Relaxed structures: AuAg2In

Films of AuAg2In were cut with (10-10) or (11-20) faces. Each has the bulk's composition, and bare surfaces. The in-plane lattice was held at the bulk's, and all atoms relaxed.

AuAg2In (P-3m1), relaxed in r2SCAN+rVV10:
{"group": "P-3m1", "cell": {"a": 3.035, "c": 9.277}, "sites": [["Ag", "2d", "1/3", "2/3", 0.257], ["Au", "1b", 0, 0, 0.5], ["In", "1a", 0, 0, 0]]}

The (10-10) surface of AuAg2In (P-3m1), 13.1 Å film, relaxed in r2SCAN:
20
Lattice="3.06 0 0 0 9.3214 0 0 0 25.1993" pbc="T T F"
In 1.53 9.137 6.847
Ag 0 2.29 6.949
Au 1.53 4.564 7.698
Ag 0 6.903 8.091
Ag 1.53 2.309 9.416
In 0 9.253 9.772
Au 0 4.677 10.157
Ag 1.53 6.988 10.764
Ag 0 2.344 11.883
In 1.53 0 12.6
Au 1.53 4.661 12.6
Ag 0 6.978 13.316
Ag 1.53 2.334 14.435
Au 0 4.645 15.043
In 0 0.068 15.427
Ag 1.53 7.012 15.783
Ag 0 2.418 17.108
Au 1.53 4.757 17.501
Ag 0 7.031 18.251
In 1.53 0.184 18.352

The (10-10) surface of AuAg2In (P-3m1), 13.1 Å film, relaxed in PBEsol:
20
Lattice="3.0186 0 0 0 9.2328 0 0 0 25.1993" pbc="T T F"
In 1.509 8.996 6.894
Ag 0 2.208 7.037
Au 1.509 4.485 7.737
Ag 0 6.804 8.16
Ag 1.509 2.279 9.47
In 0 9.156 9.776
Au 0 4.624 10.175
Ag 1.509 6.922 10.781
Ag 0 2.318 11.902
In 1.509 0 12.6
Au 1.509 4.616 12.6
Ag 0 6.915 13.298
Ag 1.509 2.31 14.418
Au 0 4.608 15.024
In 0 0.076 15.423
Ag 1.509 6.954 15.729
Ag 0 2.429 17.04
Au 1.509 4.748 17.463
Ag 0 7.025 18.163
In 1.509 0.237 18.305

The (11-20) surface of AuAg2In (P-3m1), 9.1 Å film, relaxed in r2SCAN:
24
Lattice="9.3214 0 0 0 5.3001 0 0 0 20.5463" pbc="T T F"
In 0 2.65 6.068
Ag 6.941 1.128 6.669
Ag 2.38 4.172 6.669
Au 4.661 2.65 6.915
In 0 0 7.629
Au 4.661 0 7.93
Ag 2.303 1.596 8.012
Ag 7.018 3.704 8.012
In 0 2.65 9.485
Ag 6.99 0.987 9.552
Ag 2.331 4.313 9.552
Au 4.661 2.65 9.722
Au 4.661 0 10.824
Ag 2.331 1.663 10.995
Ag 6.99 3.637 10.995
In 0 0 11.062
Ag 7.018 1.054 12.535
Ag 2.303 4.246 12.535
Au 4.661 2.65 12.616
In 0 2.65 12.917
Au 4.661 0 13.632
Ag 2.38 1.522 13.877
Ag 6.941 3.778 13.877
In 0 0 14.479

The (11-20) surface of AuAg2In (P-3m1), 9.1 Å film, relaxed in PBEsol:
24
Lattice="9.2328 0 0 0 5.2284 0 0 0 20.5463" pbc="T T F"
In 0 2.614 6.113
Ag 6.876 1.099 6.725
Ag 2.357 4.13 6.725
Au 4.616 2.614 6.92
In 0 0 7.692
Au 4.616 0 8
Ag 2.289 1.589 8.046
Ag 6.944 3.64 8.046
In 0 2.614 9.484
Ag 6.928 0.956 9.563
Ag 2.305 4.273 9.563
Au 4.616 2.614 9.692
Au 4.616 0 10.854
Ag 2.305 1.659 10.983
Ag 6.928 3.57 10.983
In 0 0 11.062
Ag 6.944 1.026 12.5
Au 4.616 2.614 12.546
Ag 2.289 4.203 12.5
In 0 2.614 12.855
Au 4.616 0 13.626
Ag 2.357 1.515 13.821
Ag 6.876 3.713 13.821
In 0 0 14.434

The (11-20) surface of AuAg2In (P-3m1), 9.1 Å film, relaxed in r2SCAN+rVV10:
24
Lattice="9.2755 0 0 0 5.2568 0 0 0 20.5463" pbc="T T F"
In 0 2.628 6.095
Ag 6.904 1.097 6.686
Ag 2.372 4.16 6.686
Au 4.638 2.628 6.903
In 0 0 7.671
Au 4.638 0 7.974
Ag 2.296 1.6 8.029
Ag 6.979 3.657 8.029
In 0 2.628 9.487
Ag 6.956 0.968 9.554
Ag 2.319 4.288 9.554
Au 4.638 2.628 9.698
Au 4.638 0 10.848
Ag 2.319 1.66 10.992
Ag 6.956 3.597 10.992
In 0 0 11.059
Ag 6.979 1.028 12.517
Ag 2.296 4.229 12.517
Au 4.638 2.628 12.573
In 0 2.628 12.875
Au 4.638 0 13.644
Ag 2.372 1.532 13.86
Ag 6.904 3.725 13.86
In 0 0 14.451
